Tetragonal La3Ga2 from first principles

This crystal was modelled from La3Zn2 (I4/mmm) by replacing Zn by Cd, then replacing Cd by Ga.

Method
Our DFT code relaxed the cell in r2SCAN, with our DFT code's soft PAW datasets, plane waves to 500 eV, Gaussian smearing of 0.1 eV. A copy was also relaxed with PBEsol (our DFT code), MS0 (VASP) and AM05 (VASP).

Computing times, on virtual CPUs of a shared AMD EPYC server
Method | k-points | One run
r2SCAN (our DFT code) | 10×10×10 | 57 s on 1 CPU
PBEsol (our DFT code) | 10×10×10 | 37 s on 1 CPU
AM05 (VASP) | 10×10×10 | not given
r2SCAN+SOC (our DFT code) | 10×10×10 | 64 s on 2 CPUs
MS0 (VASP) | 10×10×10 | not given
One run is the wall time to compute the 5-atom cell from scratch, at fixed geometry with those k-points, plus any analysis of its bands, orbitals and charges, which differs between methods.

MS0 is the first meta-GGA “made simple”. The density of states is a broadened average over interpolated bands, and can be 20% or more from the value at the Fermi level itself.

Structure
data_La3Ga2
_symmetry_space_group_name_H-M 'I4/mmm'
_symmetry_Int_Tables_number 139
_cell_length_a 3.859
_cell_length_b 3.859
_cell_length_c 19.061
_cell_angle_alpha 90
_cell_angle_beta 90
_cell_angle_gamma 90
loop_
_atom_site_label
_atom_site_fract_x
_atom_site_fract_y
_atom_site_fract_z
Ga1 0 0 0.3999
La1 0 0 0
La2 0 0 0.187

Properties
Formation energy (eV/atom): r2SCAN gives −0.465, PBEsol gives −0.426, MS0 gives −0.440, AM05 gives −0.423
Volume per atom (Å³): r2SCAN gives 28.39, PBEsol gives 26.77, MS0 gives 27.47, AM05 gives 26.94
Density of states at E_F (states/eV per atom): r2SCAN gives 1.08, PBEsol gives 1.06, MS0 gives 1.02, AM05 gives 1.07
Highest phonon at Γ (cm⁻¹): r2SCAN gives 126, PBEsol gives 132

It has no band gap in r2SCAN, and the states at the Fermi level are mainly La d. The hybrid HSE06 in our DFT code has no result, as it relaxes the crystal to another structure. The hybrid HSEsol in our DFT code has no result, as it relaxes the crystal to another structure.

Stability
At 0 K, r2SCAN finds no imaginary vibration at the zone centre, though PBEsol finds almost no stiffness against one strain.